VNbS4 (Cmmm)

VNbS4 was modelled from VNbO4 (P2/m; itself made from VO2 by substitution) by replacing O by S.

The geometry is from PBEsol (VASP, 520 eV cutoff) under symmetry constraints.

Computing times, on virtual CPUs of a shared server
Method | k-points | One run
PBEsol (VASP) | 7×11×7 | 3 min on 1 CPU
r2SCAN (VASP) | 7×11×7 | 3.8 min on 2 CPUs
One run is the wall time to compute the 6-atom cell from scratch, at fixed geometry with those k-points, plus any analysis of its bands, orbitals and charges, which differs between methods.

The density of states is a broadened average over interpolated bands, and can be 20% or more from the value at the Fermi level itself. The formation energy's elemental references include the S8 molecule. A review of the runs doubts the density of states from r2SCAN (VASP), as a missing or small moment may come from starting with too little spin, or none.

The crystal is orthorhombic (Cmmm). Its primitive cell in POSCAR format:
VNbS4
1.0
5.8334 0 -0.0217
0 3.2154 0
-0.0225 0 5.8334
S V Nb
4 1 1
Direct
0.3017 0.5 0.3017
0.6983 0.5 0.6983
0.2149 0 0.7851
0.7851 0 0.2149
0.5 0 0.5
0 0.5 0

Property | PBEsol
Formation energy (eV/atom) | −0.888
Volume per atom (Å³) | 18.24
Density of states at E_F (states/eV per atom) | 0.65

It has no band gap in PBEsol, and the states at the Fermi level are mainly V d and S p.